Relaxed structures: SbBP2

Hydrostatic pressure was applied to SbBP2. The atoms and the lattice relaxed at each pressure.

SbBP2 (P3m1), at 1.5 GPa, relaxed in rev-vdW-DF2 (VASP):
{"group": "P3m1", "cell": {"a": 3.348, "c": 23.471}, "sites": [["B", "1a", 0, 0, 0.3019], ["B", "1a", 0, 0, 0.6586], ["B", "1b", "1/3", "2/3", 0.1527], ["P", "1b", "1/3", "2/3", 0.0683], ["P", "1b", "1/3", "2/3", 0.3016], ["P", "1b", "1/3", "2/3", 0.6585], ["P", "1c", "2/3", "1/3", 0.1752], ["P", "1c", "2/3", "1/3", 0.5305], ["P", "1c", "2/3", "1/3", 0.8838], ["Sb", "1a", 0, 0, 0.9963], ["Sb", "1b", "1/3", "2/3", 0.4606], ["Sb", "1b", "1/3", "2/3", 0.8121]]}

SbBP2 (P3m1), at 3 GPa, relaxed in rev-vdW-DF2 (VASP):
{"group": "P3m1", "cell": {"a": 3.331, "c": 22.88}, "sites": [["B", "1a", 0, 0, 0.303], ["B", "1a", 0, 0, 0.6588], ["B", "1b", "1/3", "2/3", 0.154], ["P", "1b", "1/3", "2/3", 0.0675], ["P", "1b", "1/3", "2/3", 0.3028], ["P", "1b", "1/3", "2/3", 0.6586], ["P", "1c", "2/3", "1/3", 0.177], ["P", "1c", "2/3", "1/3", 0.5318], ["P", "1c", "2/3", "1/3", 0.8838], ["Sb", "1a", 0, 0, 0.9931], ["Sb", "1b", "1/3", "2/3", 0.46], ["Sb", "1b", "1/3", "2/3", 0.8093]]}

SbBP2 (P3m1), at 4.5 GPa, relaxed in rev-vdW-DF2 (VASP):
{"group": "P3m1", "cell": {"a": 3.317, "c": 22.436}, "sites": [["B", "1a", 0, 0, 0.304], ["B", "1a", 0, 0, 0.6589], ["B", "1b", "1/3", "2/3", 0.1549], ["P", "1b", "1/3", "2/3", 0.067], ["P", "1b", "1/3", "2/3", 0.3039], ["P", "1b", "1/3", "2/3", 0.6585], ["P", "1c", "2/3", "1/3", 0.1785], ["P", "1c", "2/3", "1/3", 0.533], ["P", "1c", "2/3", "1/3", 0.8836], ["Sb", "1a", 0, 0, 0.991], ["Sb", "1b", "1/3", "2/3", 0.4596], ["Sb", "1b", "1/3", "2/3", 0.807]]}
